Relaxed structures: Zr5Sn3Si

In Zr5Sn3Si, one Sn atom in 12 was replaced by As, In or Sb. All runs used one cell of 36 atoms, in which the atoms and the lattice relaxed.

As substituting for Sn in Zr5Sn3Si (P63/mcm), 1 in 12, relaxed in r2SCAN:
{"group": "Amm2", "cell": {"a": 11.71, "b": 14.973, "c": 8.642}, "sites": [["As", "2b", 0.5, 0, 0.6029], ["Si", "4c", 0.1284, 0, 0.9979], ["Si", "4c", 0.3792, 0, 0.0048], ["Sn", "2a", 0, 0, 0.6049], ["Sn", "4c", 0.2454, 0, 0.393], ["Sn", "4d", 0, 0.1974, 0.198], ["Sn", "4e", 0.5, 0.1971, 0.195], ["Sn", "8f", 0.2509, 0.1977, 0.8038], ["Zr", "2a", 0, 0, 0.2554], ["Zr", "2b", 0.5, 0, 0.2704], ["Zr", "4c", 0.2576, 0, 0.7403], ["Zr", "4d", 0, 0.128, 0.8715], ["Zr", "4e", 0.5, 0.1261, 0.8621], ["Zr", "8f", 0.1258, 0.1669, 0.501], ["Zr", "8f", 0.2517, 0.1292, 0.1295], ["Zr", "8f", 0.3765, 0.1625, 0.5011]]}

As substituting for Sn in Zr5Sn3Si (P63/mcm), 1 in 12, relaxed in PBEsol:
{"group": "Amm2", "cell": {"a": 11.585, "b": 14.83, "c": 8.559}, "sites": [["As", "2b", 0.5, 0, 0.6036], ["Si", "4c", 0.1283, 0, 0.9977], ["Si", "4c", 0.3787, 0, 0.0053], ["Sn", "2a", 0, 0, 0.606], ["Sn", "4c", 0.2458, 0, 0.3921], ["Sn", "4d", 0, 0.1968, 0.1974], ["Sn", "4e", 0.5, 0.1964, 0.1941], ["Sn", "8f", 0.2509, 0.1971, 0.8045], ["Zr", "2a", 0, 0, 0.2566], ["Zr", "2b", 0.5, 0, 0.2717], ["Zr", "4c", 0.258, 0, 0.7391], ["Zr", "4d", 0, 0.1288, 0.8708], ["Zr", "4e", 0.5, 0.1264, 0.8608], ["Zr", "8f", 0.1258, 0.1669, 0.501], ["Zr", "8f", 0.2514, 0.1299, 0.1303], ["Zr", "8f", 0.3765, 0.1625, 0.5011]]}

In substituting for Sn in Zr5Sn3Si (P63/mcm), 1 in 12, relaxed in r2SCAN:
{"group": "Amm2", "cell": {"a": 11.769, "b": 15.032, "c": 8.671}, "sites": [["In", "2b", 0.5, 0, 0.6075], ["Si", "4c", 0.1229, 0, 0.0006], ["Si", "4c", 0.3754, 0, 0.9984], ["Sn", "2a", 0, 0, 0.6057], ["Sn", "4c", 0.2522, 0, 0.3956], ["Sn", "4d", 0, 0.1971, 0.1969], ["Sn", "4e", 0.5, 0.197, 0.1972], ["Sn", "8f", 0.2501, 0.1973, 0.8024], ["Zr", "2a", 0, 0, 0.2594], ["Zr", "2b", 0.5, 0, 0.2567], ["Zr", "4c", 0.2477, 0, 0.7435], ["Zr", "4d", 0, 0.1297, 0.8704], ["Zr", "4e", 0.5, 0.1297, 0.8716], ["Zr", "8f", 0.1247, 0.1666, 0.4999], ["Zr", "8f", 0.2494, 0.1285, 0.1284], ["Zr", "8f", 0.3749, 0.1673, 0.4998]]}

In substituting for Sn in Zr5Sn3Si (P63/mcm), 1 in 12, relaxed in PBEsol:
{"group": "Amm2", "cell": {"a": 11.631, "b": 14.894, "c": 8.592}, "sites": [["In", "2b", 0.5, 0, 0.6089], ["Si", "4c", 0.1233, 0, 0.0006], ["Si", "4c", 0.3753, 0, 0.9984], ["Sn", "2a", 0, 0, 0.6068], ["Sn", "4c", 0.2519, 0, 0.3942], ["Sn", "4d", 0, 0.1966, 0.1964], ["Sn", "4e", 0.5, 0.1965, 0.1967], ["Sn", "8f", 0.2501, 0.1967, 0.8031], ["Zr", "2a", 0, 0, 0.2607], ["Zr", "2b", 0.5, 0, 0.2581], ["Zr", "4c", 0.248, 0, 0.7418], ["Zr", "4d", 0, 0.1303, 0.8697], ["Zr", "4e", 0.5, 0.1303, 0.8711], ["Zr", "8f", 0.1248, 0.1666, 0.4999], ["Zr", "8f", 0.2495, 0.1293, 0.1292], ["Zr", "8f", 0.3749, 0.1673, 0.4998]]}

Sb substituting for Sn in Zr5Sn3Si (P63/mcm), 1 in 12, relaxed in r2SCAN:
{"group": "Amm2", "cell": {"a": 11.739, "b": 15.018, "c": 8.676}, "sites": [["Sb", "2b", 0.5, 0, 0.6038], ["Si", "4c", 0.1269, 0, 0.9995], ["Si", "4c", 0.3747, 0, 0.0011], ["Sn", "2a", 0, 0, 0.6046], ["Sn", "4c", 0.2476, 0, 0.3933], ["Sn", "4d", 0, 0.1976, 0.1977], ["Sn", "4e", 0.5, 0.1977, 0.1976], ["Sn", "8f", 0.2499, 0.1973, 0.803], ["Zr", "2a", 0, 0, 0.2563], ["Zr", "2b", 0.5, 0, 0.2587], ["Zr", "4c", 0.2518, 0, 0.7407], ["Zr", "4d", 0, 0.1282, 0.8716], ["Zr", "4e", 0.5, 0.1286, 0.8713], ["Zr", "8f", 0.1253, 0.1668, 0.5003], ["Zr", "8f", 0.2506, 0.1295, 0.1294], ["Zr", "8f", 0.375, 0.1661, 0.5]]}

Sb substituting for Sn in Zr5Sn3Si (P63/mcm), 1 in 12, relaxed in PBEsol:
{"group": "Amm2", "cell": {"a": 11.608, "b": 14.877, "c": 8.594}, "sites": [["Sb", "2a", 0, 0, 0.6048], ["Si", "4c", 0.1252, 0, 0.0012], ["Si", "4c", 0.3734, 0, 0.9995], ["Sn", "2b", 0.5, 0, 0.6058], ["Sn", "4c", 0.2521, 0, 0.3924], ["Sn", "4d", 0, 0.1971, 0.1969], ["Sn", "4e", 0.5, 0.1969, 0.1971], ["Sn", "8f", 0.2501, 0.1967, 0.8036], ["Zr", "2a", 0, 0, 0.2604], ["Zr", "2b", 0.5, 0, 0.2578], ["Zr", "4c", 0.2481, 0, 0.7396], ["Zr", "4d", 0, 0.1292, 0.8702], ["Zr", "4e", 0.5, 0.129, 0.8708], ["Zr", "8f", 0.125, 0.1661, 0.5], ["Zr", "8f", 0.2495, 0.1301, 0.1301], ["Zr", "8f", 0.3748, 0.1668, 0.5002]]}
